Trigonal Mg2CdCu3O6 from first principles

This crystal was modelled from Mg2CdZn3O6 (P3m1; itself made from MgZn2O3 by substitution) by replacing Zn by Cu.

How was it computed?
PBE: plane-wave DFT (VASP), gave the structure
PET-OMat-S: machine-learned potential, relaxed for itself

Computing times, on virtual CPUs of a shared server
Method | k-points | One run
PBE (VASP) | 12×12×2 | 3.5 min on 6 CPUs
PET-OMat-S | n/a | under 1 s on 1 CPU
One run is the wall time to compute the 12-atom cell from scratch, at fixed geometry with those k-points, plus any analysis of its bands, orbitals and charges, which differs between methods.

A machine-learned potential finds that this structure, once disturbed, distorts and gains at least 50 meV per atom. The density of states is a broadened average over interpolated bands, and can be 20% or more from the value at the Fermi level itself. PBE often misses the gap of magnetic compounds like this one. The spins were started parallel, and another order may lie lower.

Where are the atoms?
The crystal is trigonal (P3m1). Its primitive cell in extended XYZ format, in Å:
12
Lattice="0 -2.6683 1.5405 0 2.6683 1.5405 -15.0528 0 0" pbc="T T T"
O -13.785 -0.889 1.541
O -8.902 0 0
O -11.342 0.889 1.541
O -6.569 -0.889 1.541
O -1.069 0 0
O -3.47 0.889 1.541
Mg -14.936 0.889 1.541
Mg -7.747 0.889 1.541
Cu -10.139 -0.889 1.541
Cu -12.545 0 0
Cu -2.305 -0.889 1.541
Cd -5.034 0 0

What does the calculation predict?
Property | Method and value
Formation energy (eV/atom) | PBE gives −1.217
Spin moment per atom (μB) | PBE gives 0.25
Volume per atom (Å³) | PBE gives 10.31, PET-OMat-S gives 10.26
Density of states within 0.4 eV of E_F (states/eV per atom) | PBE gives 0.46

It has no band gap in PBE, and the states at the Fermi level are mainly Cu d and O p. In Quantum ESPRESSO, PBE converged to another spin state.

What is known of its stability?
At 0 K, PET-OMat-S finds it unstable, with imaginary vibration at the zone centre (down to 186i cm⁻¹).